Relaxed structures: TiTaRe4

Superlattices of TiTaRe4 and TiTaMo4 were built with (110) interfaces. Each has n planes of Re and then n of Mo, and n was varied. Each stands free: its atoms and lattice relaxed, so the two kinds of layer share one in-plane lattice. The two pure crystals are given unstrained, in the same structure.

TiTaRe2Mo2 (Imm2), 1 + 1 superlattice, relaxed in PBEsol (VASP):
{"group": "Imm2", "cell": {"a": 5.129, "b": 5.207, "c": 7.306}, "sites": [["Mo", "4c", 0.25, 0.5, 0.1252], ["Re", "4d", 0, 0.2501, 0.3751], ["Ta", "2b", 0, 0.5, 0.7462], ["Ti", "2a", 0, 0, 0.0032]]}

TiTaRe2Mo2 (Pm), 2 + 2 superlattice, relaxed in PBEsol (VASP):
{"group": "Pm", "cell": {"a": 5.172, "b": 5.165, "c": 7.305, "beta": 90.01}, "sites": [["Mo", "1a", 0.2505, 0, 0.3762], ["Mo", "1b", 0.2491, 0.5, 0.8755], ["Mo", "2c", 0.0022, 0.25, 0.625], ["Re", "1a", 0.7504, 0, 0.3733], ["Re", "1b", 0.7491, 0.5, 0.8747], ["Re", "2c", 0.4976, 0.2498, 0.125], ["Ta", "1a", 0.5055, 0, 0.7546], ["Ta", "1b", 0.9945, 0.5, 0.2466], ["Ti", "1a", 0.9978, 0, 0.0034], ["Ti", "1b", 0.5035, 0.5, 0.4958]]}
